Hexagonal Sn3Si3P8 from first principles

This crystal was derived from Ge3Si3P8 (P-6; itself made from Si3N4 by substitution) by replacing Ge by Sn.

How was it computed?
The geometry is from PBEsol (Quantum ESPRESSO, 60 Ry cutoff) under symmetry constraints. Values from the machine-learned potential PET-OMat-S follow a separate relaxation.

Computing times, on virtual CPUs of a shared server
Method | k-points | One run
PBEsol (Quantum ESPRESSO) | 4×4×9 | 4.6 min on 8 CPUs
PET-OMat-S | n/a | under 1 s on 1 CPU
One run is the wall time to compute the 14-atom cell from scratch, at fixed geometry with those k-points, plus any analysis of its bands, orbitals and charges, which differs between methods.

A machine-learned potential finds that this structure, once disturbed, distorts and gains at least 20 meV per atom. The formation energy's elemental references include orthorhombic P.

Where are the atoms?
Hexagonal, P-6 (No. 174), with a = 10.151 Å, c = 3.859 Å
Si 3k (0.1871, 0.4132, 1/2)
P 1d (1/3, 2/3, 1/2), 1e (2/3, 1/3, 0), 3k (0.6258, 0.0127, 1/2), 3j (0.0556, 0.3986, 0)
Sn 3j (0.3831, 0.2134, 0)

Si has 4 P at 2.24 to 2.31 Å; Sn has 4 P at 2.50 to 2.55 Å.

What does the calculation predict?
Property | Method and value
Formation energy (eV/atom) | PBEsol gives 0.188, PET-OMat-S gives 0.174
Volume per atom (Å³) | PBEsol gives 24.60, PET-OMat-S gives 25.57
Bulk modulus (GPa) | PET-OMat-S gives 49

It has no band gap in PBEsol.

What is known of its stability?
At 0 K, PET-OMat-S finds it unstable, with imaginary vibration at the zone centre (down to 104i cm⁻¹). In PBEsol it is unstable against its elements.